Relaxed structures: Ni2Au2In3Sn3

Biaxial strain was applied to Ni2Au2In3Sn3 in the (10-10) plane. Positive strain is tensile. The atoms and the rest of the lattice relaxed, so that the only stress is the imposed one.

Ni2Au2In3Sn3 (P3m1), -0.8% biaxial strain in the (10-10) plane, relaxed in PBEsol (VASP):
{"group": "Cm", "cell": {"a": 7.457, "b": 4.232, "c": 12.897, "beta": 90.04}, "sites": [["Au", "2a", 0.1671, 0.5, 0.8493], ["Au", "2a", 0.3324, 0, 0.3474], ["In", "2a", 0.1629, 0.5, 0.4439], ["In", "2a", 0.1674, 0.5, 0.0819], ["In", "2a", 0.3328, 0, 0.5766], ["Ni", "2a", 0.1648, 0.5, 0.6489], ["Ni", "2a", 0.3361, 0, 0.146], ["Sn", "2a", 0.0022, 0, 0.2328], ["Sn", "2a", 0.3364, 0, 0.9449], ["Sn", "2a", 0.4979, 0.5, 0.7283]]}

Ni2Au2In3Sn3 (P3m1), +0.8% biaxial strain in the (10-10) plane, relaxed in PBEsol (VASP):
{"group": "Cm", "cell": {"a": 7.33, "b": 4.3, "c": 13.105, "beta": 90.02}, "sites": [["Au", "2a", 0.166, 0.5, 0.3466], ["Au", "2a", 0.3338, 0, 0.8485], ["In", "2a", 0.1662, 0.5, 0.5768], ["In", "2a", 0.33, 0, 0.4443], ["In", "2a", 0.3339, 0, 0.0817], ["Ni", "2a", 0.1691, 0.5, 0.146], ["Ni", "2a", 0.3316, 0, 0.6492], ["Sn", "2a", 0.002, 0, 0.2325], ["Sn", "2a", 0.1695, 0.5, 0.9456], ["Sn", "2a", 0.498, 0.5, 0.7286]]}

Ni2Au2In3Sn3 (P3m1), +1.6% biaxial strain in the (10-10) plane, relaxed in PBEsol (VASP):
{"group": "Cm", "cell": {"a": 7.271, "b": 4.335, "c": 13.209, "beta": 90.04}, "sites": [["Au", "2a", 0.1654, 0.5, 0.3463], ["Au", "2a", 0.3342, 0, 0.8482], ["In", "2a", 0.1659, 0.5, 0.5769], ["In", "2a", 0.3268, 0, 0.4445], ["In", "2a", 0.3341, 0, 0.0818], ["Ni", "2a", 0.1712, 0.5, 0.1462], ["Ni", "2a", 0.3299, 0, 0.6493], ["Sn", "2a", 0.004, 0, 0.2327], ["Sn", "2a", 0.1724, 0.5, 0.9458], ["Sn", "2a", 0.4961, 0.5, 0.7284]]}

Ni2Au2In3Sn3 (P3m1), +1.6% biaxial strain in the (10-10) plane, other dimensions held, relaxed in PBEsol (VASP):
{"group": "Cm", "cell": {"a": 7.389, "b": 4.335, "c": 13.209, "beta": 90.0}, "sites": [["Au", "2a", 0.1659, 0.5, 0.6536], ["Au", "2a", 0.3338, 0, 0.1516], ["In", "2a", 0.1662, 0.5, 0.4227], ["In", "2a", 0.33, 0, 0.5559], ["In", "2a", 0.3339, 0, 0.9179], ["Ni", "2a", 0.1691, 0.5, 0.854], ["Ni", "2a", 0.3316, 0, 0.3506], ["Sn", "2a", 0.0019, 0, 0.7677], ["Sn", "2a", 0.1694, 0.5, 0.0544], ["Sn", "2a", 0.4982, 0.5, 0.2716]]}
